Relaxed structures: HfZrTiN3

In HfZrTiN3, every Zr atom was replaced by Nb, Mo or W. Each began in the structure of HfZrTiN3, and the atoms and the lattice relaxed within its symmetry.

HfNbTiN3 (Imm2), held on the lattice of HfZrTiN3, relaxed in PBEsol (VASP):
{"group": "Imm2", "cell": {"a": 3.134, "b": 4.439, "c": 9.403}, "sites": [["Hf", "2a", 0, 0, 0.9991], ["N", "2b", 0, 0.5, 0.0058], ["N", "2b", 0, 0.5, 0.3313], ["N", "2b", 0, 0.5, 0.6617], ["Nb", "2a", 0, 0, 0.3273], ["Ti", "2a", 0, 0, 0.6747]]}
